Trigonal CaSc2NbO6 from first principles

CaSc2NbO6 was built from SrSc2HfO6 (R32; itself made from LaAlO3 by substitution) by replacing Hf by Nb, then replacing Sr by Ca.

The geometry is from PBEsol (420 eV cutoff) under symmetry constraints. Single-point runs followed with r2SCAN. Values from the machine-learned potential SevenNet-l3i5 follow a separate relaxation.

Computing times, on virtual CPUs of a shared Intel Xeon (Granite Rapids) server
Method | k-points | One run
PBEsol | 7×7×7 | 25 s on 1 CPU
r2SCAN | 7×7×7 | 52 s on 1 CPU
SevenNet-l3i5 | n/a | under 1 s on 1 CPU
One run is the wall time to compute the 10-atom cell from scratch, at fixed geometry with those k-points, plus any analysis of its bands, orbitals and charges, which differs between methods.

A machine-learned potential finds that this structure, once disturbed, distorts and gains at least 123 meV per atom. The density of states is a broadened average over interpolated bands, and can be 20% or more from the value at the Fermi level itself.

data_CaSc2NbO6
_symmetry_space_group_name_H-M 'R32'
_symmetry_Int_Tables_number 155
_cell_length_a 5.58
_cell_length_b 5.58
_cell_length_c 13.491
_cell_angle_alpha 90
_cell_angle_beta 90
_cell_angle_gamma 120
loop_
_atom_site_label
_atom_site_fract_x
_atom_site_fract_y
_atom_site_fract_z
O1 0 0.3443 0
O2 0 0.6057 0.5
Sc1 0 0 0.242
Ca1 0 0 0.5
Nb1 0 0 0

Method | Formation energy (eV/atom) | Volume per atom (Å³) | Density of states at E_F (states/eV per atom)
PBEsol | −2.979 | 12.12 | 0.49
SevenNet-l3i5 | −2.925 | 12.75 | n/a
r2SCAN | n/a | n/a | 0.41

It has no band gap in PBEsol, and the states at the Fermi level are mainly Nb d.

At 0 K, SevenNet-l3i5 finds it unstable, with imaginary vibration at the zone centre (down to 224i cm⁻¹).